Relaxed structures: Ta2Rh

Films of Ta2Rh were cut with (100) or (101) faces. Each has the bulk's composition, and bare surfaces. The in-plane lattice was held at the bulk's, and all atoms relaxed.

Ta2Rh (I4/mcm), relaxed in PBEsol (Quantum ESPRESSO):
{"group": "I4/mcm", "cell": {"a": 6.243, "c": 5.14}, "sites": [["Rh", "4a", 0, 0, 0.25], ["Ta", "8h", 0.1565, 0.3435, 0.5]]}

The (100) surface of Ta2Rh (I4/mcm), 12.5 Å film, relaxed in r2SCAN (VASP):
24
Lattice="6.282 0 0 0 5.1787 0 0 0 24.327" pbc="T T F"
Ta 5.332 0 6.859
Ta 0.95 2.589 6.859
Rh 3.141 1.295 7.332
Rh 3.141 3.884 7.332
Ta 1.083 0 8.523
Ta 5.199 2.589 8.523
Ta 4.076 0 9.579
Ta 2.206 2.589 9.579
Rh 0 1.295 10.624
Rh 0 3.884 10.624
Ta 2.137 0 11.587
Ta 4.145 2.589 11.587
Ta 5.278 0 12.74
Ta 1.004 2.589 12.74
Rh 3.141 1.295 13.703
Rh 3.141 3.884 13.703
Ta 0.935 0 14.748
Ta 5.347 2.589 14.748
Ta 4.224 0 15.804
Ta 2.058 2.589 15.804
Rh 0 1.295 16.995
Rh 0 3.884 16.995
Ta 2.191 0 17.468
Ta 4.091 2.589 17.468

The (100) surface of Ta2Rh (I4/mcm), 12.5 Å film, relaxed in PBEsol (Quantum ESPRESSO):
24
Lattice="6.2434 0 0 0 5.1399 0 0 0 24.327" pbc="T T F"
Ta 5.306 0 6.887
Ta 0.937 2.57 6.887
Rh 3.122 1.285 7.355
Rh 3.122 3.855 7.355
Ta 1.077 0 8.543
Ta 5.166 2.57 8.543
Ta 4.052 0 9.591
Ta 2.192 2.57 9.591
Rh 0 1.285 10.633
Rh 0 3.855 10.633
Ta 2.126 0 11.586
Ta 4.118 2.57 11.586
Ta 5.247 0 12.741
Ta 0.996 2.57 12.741
Rh 3.122 1.285 13.694
Rh 3.122 3.855 13.694
Ta 0.93 0 14.736
Ta 5.314 2.57 14.736
Ta 4.199 0 15.784
Ta 2.045 2.57 15.784
Rh 0 1.285 16.972
Rh 0 3.855 16.972
Ta 2.184 0 17.44
Ta 4.059 2.57 17.44

The (101) surface of Ta2Rh (I4/mcm), 11.9 Å film, relaxed in r2SCAN (VASP):
18
Lattice="5.1416 -0.0024 0 -1.3017 4.9741 0 0 0 23.6631" pbc="T T F"
Ta 0.421 2.041 6.703
Rh -0.647 4.488 6.712
Ta 3.269 0.196 7.399
Ta 3.274 2.659 8.522
Rh 0.682 3.441 8.772
Ta 0.598 0.722 9.223
Ta 3.317 0.164 10.477
Rh 1.939 2.47 10.825
Ta -0.614 3.199 11.198
Ta 0.668 0.728 12.465
Rh 3.257 1.455 12.838
Ta 1.879 3.76 13.186
Ta -0.544 3.204 14.44
Rh 4.514 0.484 14.891
Ta 1.922 1.265 15.141
Ta 1.927 3.728 16.264
Ta -0.367 1.886 16.961
Rh -0.6 4.413 16.952

The (101) surface of Ta2Rh (I4/mcm), 11.9 Å film, relaxed in PBEsol (Quantum ESPRESSO):
18
Lattice="5.1083 -0.001 0 -1.2919 4.9422 0 0 0 23.6631" pbc="T T F"
Ta 0.483 2.026 6.744
Rh -0.609 4.447 6.741
Ta 3.273 0.198 7.421
Ta 3.257 2.645 8.528
Rh 0.677 3.433 8.81
Ta 0.599 0.726 9.24
Ta 3.307 0.164 10.483
Rh 1.931 2.454 10.831
Ta -0.61 3.178 11.204
Ta 0.665 0.724 12.459
Rh 3.232 1.447 12.832
Ta 1.857 3.737 13.18
Ta -0.544 3.176 14.423
Rh 4.486 0.468 14.853
Ta 1.906 1.256 15.135
Ta 1.891 3.703 16.242
Ta -0.428 1.876 16.919
Rh -0.628 4.397 16.922
